Computed properties of Cs2AgCl7 (I4/mmm)

The starting structure is a calculated one from the Alexandria database (agm005867755).

Our DFT code relaxed the cell in HSE06, with our DFT code's soft PAW datasets, plane waves to 420 eV, Gaussian smearing of 0.02 eV. That geometry also served for mBEEF (VASP). A copy was also relaxed with r2SCAN (our DFT code) and the machine-learned potential PET-OMat-S.

Computing times, on virtual CPUs of a shared AMD EPYC server
Method | k-points | One run
HSE06 (our DFT code) | 4×4×4 | 55 s on 2 CPUs
r2SCAN (our DFT code) | 4×4×4 | 60 s on 1 CPU
mBEEF (VASP) | 4×4×4 | not given
r2SCAN+D4 (our DFT code) | 4×4×4 | 25 s on 1 CPU
HISS (our DFT code) | 3×3×3 | 36 s on 2 CPUs
PET-OMat-S | n/a | under 1 s on 1 CPU
One run is the wall time to compute the 10-atom cell from scratch, at fixed geometry with those k-points, plus any analysis of its bands, orbitals and charges, which differs between methods.

mBEEF is a meta-GGA that was fitted to molecules, solids and adsorption together. mBEEF typically makes a semiconductor's gap 0.5 eV too narrow.

The crystal is tetragonal (I4/mmm). Its primitive cell in JSON:
{"lattice_angstrom": [[6.6682, -3.9102, 0.156], [6.6682, 3.9102, 0.156], [-4.7314, 0.0, 6.2266]], "species": ["Cl", "Cl", "Cl", "Cl", "Cl", "Cl", "Cl", "Ag", "Cs", "Cs"], "fractional": [[0.5, 0.5, 0.5], [0.2903, 0.2903, 0.2903], [0.7097, 0.7097, 0.7097], [0.7918, 0.2082, 0.7918], [0.2082, 0.7918, 0.2082], [0.7918, 0.2082, 0.2082], [0.2082, 0.7918, 0.7918], [0.0, 0.0, 0.0], [0.25, 0.25, 0.75], [0.75, 0.75, 0.25]]}

Ag has 4 Cl at 2.30 Å.

Band gap (eV): HSE06 gives 1.94, r2SCAN gives 1.07, mBEEF gives 1.28
Formation energy (eV/atom): HSE06 gives −0.992, r2SCAN gives −1.177, PET-OMat-S gives −1.167
Volume per atom (Å³): HSE06 gives 33.05, r2SCAN gives 31.22, PET-OMat-S gives 33.47
Bulk modulus (GPa): PET-OMat-S gives 11
Harmonic-mean electron mass (m_e): r2SCAN gives 0.561
Shear modulus (GPa): PET-OMat-S gives 4

PBEsol in our DFT code disagrees on the harmonic-mean electron mass, giving 0.418 m_e.

At 0 K, PBEsol in our DFT code finds no imaginary vibration at the zone centre.